Relaxed structures: Cd2HgSeTe2

Films of Cd2HgSeTe2 with (11-20) faces were cut to different thicknesses. Each has the bulk's composition, and bare surfaces. Indices refer to the conventional cell of the ordered crystal (P3m1). The in-plane lattice was held at the bulk's, and all atoms relaxed.

The (11-20) surface of Cd2HgSeTe2 (P3m1), 4.5 Å film, relaxed in PBEsol (Quantum ESPRESSO):
12
Lattice="11.0238 0 0 0 7.8164 0 0 0 15.2485" pbc="T T F"
Te 1.079 1.456 6.161
Te 8.364 4.125 6.151
Se 4.734 6.712 6.443
Hg 10.9 3.738 7.231
Cd 3.596 1.084 7.276
Cd 7.155 6.333 7.317
Cd 7.155 2.425 7.932
Cd 3.596 4.992 7.973
Hg 10.9 7.646 8.018
Se 4.734 2.804 8.805
Te 8.364 0.217 9.098
Te 1.079 5.365 9.087

The (11-20) surface of Cd2HgSeTe2 (P3m1), 6.7 Å film, relaxed in PBEsol (Quantum ESPRESSO):
18
Lattice="11.0238 0 0 0 7.8164 0 0 0 17.497" pbc="T T F"
Te 1.013 1.281 6.217
Te 8.146 3.884 6.238
Se 4.605 6.573 6.483
Hg 10.806 3.662 6.93
Cd 7.124 6.33 6.996
Cd 3.645 1.092 7.057
Te 8.434 0.206 8.749
Hg 0.317 0.299 8.749
Se 4.697 2.795 8.749
Cd 7.383 2.841 8.749
Te 1.055 5.348 8.749
Cd 3.892 5.395 8.749
Cd 3.645 1.092 10.44
Cd 7.124 6.33 10.501
Hg 10.806 3.662 10.567
Se 4.605 6.573 11.014
Te 1.013 1.281 11.28
Te 8.146 3.884 11.259

The (11-20) surface of Cd2HgSeTe2 (P3m1), 9.0 Å film, relaxed in PBEsol (Quantum ESPRESSO):
24
Lattice="11.0238 0 0 0 7.8164 0 0 0 19.7455" pbc="T T F"
Te 1.062 1.348 6.124
Te 8.205 3.918 6.144
Se 4.583 6.586 6.495
Hg 10.816 3.648 7.038
Cd 7.072 6.246 7.105
Cd 3.593 1.058 7.235
Hg 0.103 0.081 8.394
Cd 7.331 2.749 8.52
Cd 3.835 5.29 8.635
Te 8.325 0.134 8.863
Se 4.684 2.742 8.889
Te 1.023 5.282 8.904
Te 1.023 1.374 10.842
Te 8.325 4.042 10.882
Se 4.684 6.65 10.856
Cd 3.835 1.382 11.111
Cd 7.331 6.658 11.226
Hg 0.103 3.989 11.352
Cd 3.593 4.966 12.51
Cd 7.072 2.338 12.641
Hg 10.816 7.557 12.707
Se 4.583 2.677 13.251
Te 8.205 0.01 13.601
Te 1.062 5.256 13.621
